Relaxed structures: Sc5HfZn6

The outermost plane of Sc on both faces of a (010) film of Sc5HfZn6 was replaced by Y, Zr or Lu. The film has 24 atoms in its cell. They relaxed, at the in-plane lattice that an earlier step gave it.

A (010) film of Sc5HfZn6, about 14 Å thick ({110} on the underlying cubic axes), relaxed in PBEsol:
24
Lattice="6.5706 0 0 0 4.6558 0 0 0 24.672" pbc="T T F"
Sc 0 0 6.472
Sc 3.285 0 6.518
Zn 1.661 2.328 6.602
Zn 4.909 2.328 6.602
Zn 1.614 0 8.812
Zn 4.956 0 8.812
Sc 0 2.328 8.866
Hf 3.285 2.328 8.867
Sc 3.285 0 11.128
Sc 0 0 11.172
Zn 1.655 2.328 11.163
Zn 4.915 2.328 11.163
Zn 1.655 0 13.509
Zn 4.915 0 13.509
Sc 0 2.328 13.5
Sc 3.285 2.328 13.544
Sc 0 0 15.806
Hf 3.285 0 15.805
Zn 1.614 2.328 15.86
Zn 4.956 2.328 15.86
Zn 1.661 0 18.07
Zn 4.909 0 18.07
Sc 0 2.328 18.2
Sc 3.285 2.328 18.154

A (010) film of Sc5HfZn6, about 14 Å thick ({110} on the underlying cubic axes), relaxed in r2SCAN:
24
Lattice="6.5706 0 0 0 4.6558 0 0 0 24.672" pbc="T T F"
Sc 0 0 6.378
Sc 3.285 0 6.415
Zn 1.685 2.328 6.532
Zn 4.886 2.328 6.532
Zn 1.622 0 8.754
Zn 4.949 0 8.754
Sc 0 2.328 8.814
Hf 3.285 2.328 8.838
Sc 3.285 0 11.122
Zn 1.647 2.328 11.145
Zn 4.924 2.328 11.145
Sc 0 0 11.152
Zn 1.647 0 13.527
Zn 4.924 0 13.527
Sc 0 2.328 13.52
Sc 3.285 2.328 13.55
Hf 3.285 0 15.834
Sc 0 0 15.858
Zn 1.622 2.328 15.918
Zn 4.949 2.328 15.918
Zn 1.685 0 18.14
Zn 4.886 0 18.14
Sc 0 2.328 18.294
Sc 3.285 2.328 18.257

A (010) film of Sc5HfZn6, about 14 Å thick ({110} on the underlying cubic axes), with Y for the outermost Sc, relaxed in PBEsol:
24
Lattice="6.5706 0 0 0 4.6558 0 0 0 24.7267" pbc="T T F"
Y 3.285 0 6.123
Y 0 0 6.207
Zn 1.713 2.328 6.723
Zn 4.857 2.328 6.723
Zn 1.691 0 8.69
Zn 4.88 0 8.69
Sc 0 2.328 8.93
Hf 3.285 2.328 9.007
Sc 0 0 11.102
Sc 3.285 0 11.148
Zn 1.603 2.328 11.299
Zn 4.967 2.328 11.299
Zn 1.603 0 13.427
Zn 4.967 0 13.427
Sc 0 2.328 13.625
Sc 3.285 2.328 13.579
Hf 3.285 0 15.72
Sc 0 0 15.797
Zn 1.691 2.328 16.037
Zn 4.88 2.328 16.037
Zn 1.713 0 18.004
Zn 4.857 0 18.004
Y 0 2.328 18.519
Y 3.285 2.328 18.603

A (010) film of Sc5HfZn6, about 14 Å thick ({110} on the underlying cubic axes), with Y for the outermost Sc, relaxed in r2SCAN:
24
Lattice="6.5706 0 0 0 4.6558 0 0 0 24.7267" pbc="T T F"
Y 3.285 0 5.976
Y 0 0 6.094
Zn 1.737 2.328 6.665
Zn 4.834 2.328 6.665
Zn 1.706 0 8.604
Zn 4.865 0 8.604
Sc 0 2.328 8.883
Hf 3.285 2.328 8.974
Sc 0 0 11.069
Sc 3.285 0 11.132
Zn 1.593 2.328 11.303
Zn 4.977 2.328 11.303
Zn 1.593 0 13.423
Zn 4.977 0 13.423
Sc 3.285 2.328 13.595
Sc 0 2.328 13.657
Sc 0 0 15.844
Hf 3.285 0 15.753
Zn 1.706 2.328 16.122
Zn 4.865 2.328 16.122
Zn 1.737 0 18.062
Zn 4.834 0 18.062
Y 0 2.328 18.633
Y 3.285 2.328 18.75

A (010) film of Sc5HfZn6, about 14 Å thick ({110} on the underlying cubic axes), with Zr for the outermost Sc, relaxed in PBEsol:
24
Lattice="6.5706 0 0 0 4.6558 0 0 0 24.7267" pbc="T T F"
Zr 0 0 6.539
Zn 1.619 2.328 6.548
Zn 4.952 2.328 6.548
Zr 3.285 0 6.588
Hf 3.285 2.328 8.839
Zn 1.61 0 8.9
Zn 4.961 0 8.9
Sc 0 2.328 8.892
Sc 0 0 11.242
Sc 3.285 0 11.176
Zn 1.665 2.328 11.152
Zn 4.905 2.328 11.152
Sc 0 2.328 13.484
Zn 1.665 0 13.574
Zn 4.905 0 13.574
Sc 3.285 2.328 13.55
Sc 0 0 15.835
Zn 1.61 2.328 15.827
Zn 4.961 2.328 15.827
Hf 3.285 0 15.888
Zr 3.285 2.328 18.139
Zn 1.619 0 18.178
Zn 4.952 0 18.178
Zr 0 2.328 18.188

A (010) film of Sc5HfZn6, about 14 Å thick ({110} on the underlying cubic axes), with Zr for the outermost Sc, relaxed in r2SCAN:
24
Lattice="6.5706 0 0 0 4.6558 0 0 0 24.7267" pbc="T T F"
Zr 0 0 6.424
Zr 3.285 0 6.46
Zn 1.623 2.328 6.512
Zn 4.948 2.328 6.512
Zn 1.617 0 8.822
Zn 4.954 0 8.822
Hf 3.285 2.328 8.808
Sc 0 2.328 8.867
Sc 0 0 11.225
Sc 3.285 0 11.163
Zn 1.668 2.328 11.151
Zn 4.903 2.328 11.151
Sc 0 2.328 13.502
Zn 1.668 0 13.576
Zn 4.903 0 13.576
Sc 3.285 2.328 13.564
Sc 0 0 15.86
Hf 3.285 0 15.918
Zn 1.617 2.328 15.904
Zn 4.954 2.328 15.904
Zn 1.623 0 18.215
Zn 4.948 0 18.215
Zr 0 2.328 18.302
Zr 3.285 2.328 18.267

A (010) film of Sc5HfZn6, about 14 Å thick ({110} on the underlying cubic axes), with Lu for the outermost Sc, relaxed in PBEsol:
24
Lattice="6.5706 0 0 0 4.6558 0 0 0 24.7267" pbc="T T F"
Lu 0 0 6.336
Lu 3.285 0 6.346
Zn 1.676 2.328 6.643
Zn 4.895 2.328 6.643
Zn 1.635 0 8.797
Zn 4.936 0 8.797
Sc 0 2.328 8.916
Hf 3.285 2.328 8.939
Sc 0 0 11.17
Sc 3.285 0 11.151
Zn 1.641 2.328 11.231
Zn 4.929 2.328 11.231
Zn 1.641 0 13.496
Zn 4.929 0 13.496
Sc 0 2.328 13.556
Sc 3.285 2.328 13.576
Sc 0 0 15.811
Hf 3.285 0 15.788
Zn 1.635 2.328 15.93
Zn 4.936 2.328 15.93
Zn 1.676 0 18.083
Zn 4.895 0 18.083
Lu 0 2.328 18.391
Lu 3.285 2.328 18.38

A (010) film of Sc5HfZn6, about 14 Å thick ({110} on the underlying cubic axes), with Lu for the outermost Sc, relaxed in r2SCAN:
24
Lattice="6.5706 0 0 0 4.6558 0 0 0 24.7267" pbc="T T F"
Lu 0 0 6.217
Lu 3.285 0 6.182
Zn 1.703 2.328 6.602
Zn 4.868 2.328 6.602
Zn 1.659 0 8.689
Zn 4.912 0 8.689
Sc 0 2.328 8.878
Hf 3.285 2.328 8.928
Sc 0 0 11.122
Sc 3.285 0 11.133
Zn 1.626 2.328 11.251
Zn 4.945 2.328 11.251
Zn 1.626 0 13.476
Zn 4.945 0 13.476
Sc 0 2.328 13.604
Sc 3.285 2.328 13.593
Sc 0 0 15.849
Hf 3.285 0 15.798
Zn 1.659 2.328 16.037
Zn 4.912 2.328 16.037
Zn 1.703 0 18.125
Zn 4.868 0 18.125
Lu 0 2.328 18.51
Lu 3.285 2.328 18.544
